Relaxed structures: LiAg3

In LiAg3, a fraction x of the Ag atoms was replaced by Au. Every composition used one cell of 8 atoms with 6 of these sites, and the atoms and the lattice relaxed.

LiAg3 (Fmmm), relaxed in LDA (VASP):
{"group": "Fmmm", "cell": {"a": 5.57, "b": 5.585, "c": 7.887}, "sites": [["Ag", "4b", 0, 0, 0.5], ["Ag", "8f", 0.25, 0.25, 0.25], ["Li", "4a", 0, 0, 0]]}

LiAg2Au (Fmmm), relaxed in LDA (VASP):
{"group": "Fmmm", "cell": {"a": 5.535, "b": 5.54, "c": 8.033}, "sites": [["Ag", "8f", 0.25, 0.25, 0.25], ["Au", "4b", 0, 0, 0.5], ["Li", "4a", 0, 0, 0]]}

LiAgAu2 (F222), relaxed in LDA (VASP):
{"group": "F222", "cell": {"a": 5.538, "b": 5.548, "c": 8.062}, "sites": [["Ag", "4c", 0.25, 0.25, 0.25], ["Au", "4b", 0, 0, 0.5], ["Au", "4d", 0.25, 0.25, 0.75], ["Li", "4a", 0, 0, 0]]}

LiAu3 (Fmmm), relaxed in LDA (VASP):
{"group": "Fmmm", "cell": {"a": 5.526, "b": 5.53, "c": 8.154}, "sites": [["Au", "4b", 0, 0, 0.5], ["Au", "8f", 0.25, 0.25, 0.25], ["Li", "4a", 0, 0, 0]]}
